Relaxed structures: HfSn2S3Se3

One point defect at a time was put into HfSn2S3Se3: Se vacancy; Hf vacancy; O interstitial. The perfect cell has 36 atoms. Its lattice was held, and the atoms relaxed.

HfSn2S3Se3 (R3), relaxed in rVV10:
{"group": "R3", "cell": {"a": 6.619, "c": 18.101}, "sites": [["Hf", "3a", 0, 0, 0.0212], ["S", "9b", 0.0074, 0.334, 0.416], ["Se", "9b", 0.0007, 0.6886, 0.9137], ["Sn", "3a", 0, 0, 0.3284], ["Sn", "3a", 0, 0, 0.6613]]}

A neutral Se vacancy in HfSn2S3Se3 (R3), 36-atom cell, relaxed in r2SCAN+D3(BJ):
35
Lattice="-6.4829 -3.7429 6.1262 6.4829 -3.7429 6.1262 0 7.4858 6.1262" pbc="T T T"
Hf 0.011 -0.021 0.209
Se 1.01 -1.961 4.513
Se -2.275 0.157 4.589
Se 1.224 1.873 4.587
Sn -3.244 -1.87 6.048
Sn 3.203 -1.896 6.031
Sn 0.032 -0.022 6.051
Sn 0.032 3.761 6.058
Hf 0.006 -3.718 6.328
Hf 3.219 1.868 6.434
Hf -2.962 1.873 6.505
S -4.354 0.066 7.514
S 2.181 -3.758 7.565
S -4.297 -3.712 7.569
S -1.097 -1.821 7.556
S 2.162 -0.073 7.592
S 2.156 3.798 7.595
S -1.099 5.569 7.56
S 5.329 -1.964 7.676
S -0.925 1.87 7.718
Se 1.002 -5.641 10.708
Se -2.157 -3.613 10.747
Se 4.21 -0.152 10.719
Se 1.013 1.897 10.719
Se -5.463 1.962 10.656
Se -2.073 3.747 10.676
Se 4.414 3.728 10.679
Se -2.161 -0.129 10.755
Sn -3.276 1.894 12.176
Sn 3.244 1.871 12.189
Sn -0.125 -3.935 12.427
Sn -0.124 0.195 12.433
S 2.128 -0.064 13.649
S -1.014 -1.874 13.729
S -1.151 1.971 13.809

A neutral Se vacancy in HfSn2S3Se3 (R3), 36-atom cell, relaxed in rVV10:
35
Lattice="-6.6194 -3.8217 6.0337 6.6194 -3.8217 6.0337 0 7.6435 6.0337" pbc="T T T"
Hf 0.019 -0.02 0.291
Se 1.002 -2.05 4.389
Se -2.346 0.189 4.447
Se 1.314 1.914 4.461
Sn -3.309 -1.914 5.924
Sn 3.263 -1.929 5.905
Sn 0.028 -0.023 5.92
Sn 0.031 3.84 5.93
Hf 0.011 -3.794 6.32
Hf -3.036 1.913 6.416
Hf 3.281 1.902 6.422
S -4.442 0.087 7.43
S -4.389 -3.8 7.509
S 2.218 -3.823 7.509
S -1.108 -1.868 7.494
S 2.205 -0.066 7.537
S 2.205 3.862 7.533
S -1.113 5.701 7.5
S 5.471 -1.99 7.607
S -0.98 1.905 7.641
Se -5.602 2.051 10.442
Se 1.008 -5.815 10.492
Se -2.226 -3.636 10.532
Se -2.232 -0.181 10.544
Se 4.276 -0.181 10.488
Se 1.019 1.988 10.511
Se -2.062 3.819 10.466
Se 4.564 3.814 10.477
Sn -3.348 1.929 11.954
Sn 3.316 1.915 11.978
Sn -0.119 -4.006 12.213
Sn -0.121 0.187 12.227
S 2.173 -0.09 13.477
S -1.06 -1.916 13.584
S -1.157 2.001 13.649

A neutral Hf vacancy in HfSn2S3Se3 (R3), 36-atom cell, spin-polarized, relaxed in r2SCAN+D3(BJ):
{"group": "R3", "cell": {"a": 12.966, "c": 18.379}, "sites": [["Hf", "9b", 0.0005, 0.4997, 0.0155], ["S", "9b", 0.0005, 0.8261, 0.0765], ["S", "9b", 0.0008, 0.8378, 0.7468], ["S", "9b", 0.0047, 0.3377, 0.7467], ["S", "9b", 0.1629, 0.1613, 0.413], ["Se", "9b", 0, 0.6549, 0.9143], ["Se", "9b", 0.0024, 0.1741, 0.2493], ["Se", "9b", 0.1558, 0.0002, 0.9178], ["Se", "9b", 0.1614, 0.4927, 0.25], ["Sn", "3a", 0, 0, 0.3286], ["Sn", "3a", 0, 0, 0.6627], ["Sn", "9b", 0.0019, 0.5049, 0.666], ["Sn", "9b", 0.1642, 0.8286, 0.6666]]}

A neutral Hf vacancy in HfSn2S3Se3 (R3), 36-atom cell, spin-polarized, relaxed in rVV10 (doubtful):
{"group": "R3", "cell": {"a": 13.239, "c": 18.101}, "sites": [["Hf", "9b", 0.0006, 0.4997, 0.0196], ["S", "9b", 0.0009, 0.8235, 0.0821], ["S", "9b", 0.004, 0.3373, 0.7494], ["S", "9b", 0.1621, 0.162, 0.4148], ["S", "9b", 0.1635, 0.1624, 0.7494], ["Se", "9b", 0.0042, 0.1774, 0.2461], ["Se", "9b", 0.017, 0.6822, 0.2443], ["Se", "9b", 0.1527, 0.0003, 0.9126], ["Se", "9b", 0.16, 0.4893, 0.2475], ["Sn", "3a", 0, 0, 0.3264], ["Sn", "3a", 0, 0, 0.6612], ["Sn", "9b", 0.0054, 0.508, 0.6645], ["Sn", "9b", 0.1669, 0.8275, 0.6668]]}

A neutral O interstitial in HfSn2S3Se3 (R3), 36-atom cell, relaxed in r2SCAN+D3(BJ):
37
Lattice="-6.4829 -3.7429 6.1262 6.4829 -3.7429 6.1262 0 7.4858 6.1262" pbc="T T T"
Hf 0.032 -0.042 0.267
Se -2.21 0.113 4.474
Se 1.203 1.839 4.538
Se 0.961 -2.04 4.73
Sn -3.282 -1.807 6.009
Sn -0.021 0.067 6.017
Sn 0.037 3.746 6.004
Sn 3.255 -1.91 6.052
Hf -3.218 1.84 6.304
Hf 3.247 1.831 6.412
S 5.406 -1.842 7.536
S -4.393 -0.009 7.529
S -1.043 1.926 7.546
S 2.4 -3.878 7.578
S -4.261 -3.748 7.604
S 2.148 -0.083 7.575
S 2.117 3.744 7.589
S -1.047 5.515 7.555
O -0.576 -2.749 7.669
S -1.36 -1.377 7.757
Se 1.151 -1.918 10.612
Se 4.33 -0.09 10.62
Se 1.1 1.826 10.612
Se 1.06 -5.744 10.653
Se -2.226 -3.693 10.66
Se -2.257 -0.066 10.722
Se -5.39 1.948 10.682
Se 4.448 3.733 10.669
Se -1.967 3.752 10.878
Sn -0.018 -3.778 12.104
Sn 0.001 -0.096 12.13
Sn 3.323 1.818 12.125
Sn -3.228 1.858 12.26
Hf 0.182 3.42 12.57
S 2.169 -0.01 13.626
S -1.01 -1.951 13.668
S -1.062 1.597 13.738

A neutral O interstitial in HfSn2S3Se3 (R3), 36-atom cell, relaxed in rVV10:
37
Lattice="-6.6194 -3.8217 6.0337 6.6194 -3.8217 6.0337 0 7.6435 6.0337" pbc="T T T"
Hf 0.037 -0.043 0.339
Se -2.282 0.171 4.345
Se 1.274 1.88 4.421
Se 0.964 -2.112 4.583
Sn 3.321 -1.947 5.917
Sn -3.347 -1.831 5.864
Sn -0.027 0.07 5.874
Sn 0.039 3.83 5.896
Hf -3.281 1.874 6.309
Hf 3.31 1.868 6.397
S 2.425 -3.968 7.494
S -4.363 -3.836 7.541
S 5.53 -1.897 7.465
S 2.211 -0.088 7.5
S -4.474 -0.008 7.468
S -1.076 1.956 7.492
S 2.165 3.801 7.535
S -1.057 5.649 7.5
O -0.585 -2.799 7.563
S -1.38 -1.408 7.683
Se 1.064 -5.906 10.44
Se -2.286 -3.725 10.447
Se 1.218 -1.957 10.415
Se 4.398 -0.132 10.426
Se 1.108 1.875 10.39
Se -2.334 -0.092 10.526
Se -5.534 2.022 10.47
Se 4.583 3.807 10.456
Se -1.979 3.831 10.646
Sn -0.022 -3.86 11.892
Sn -0.004 -0.099 11.939
Sn 3.394 1.861 11.923
Sn -3.305 1.909 12.054
Hf 0.189 3.487 12.389
S -1.053 -1.993 13.52
S 2.224 -0.024 13.479
S -1.063 1.655 13.572
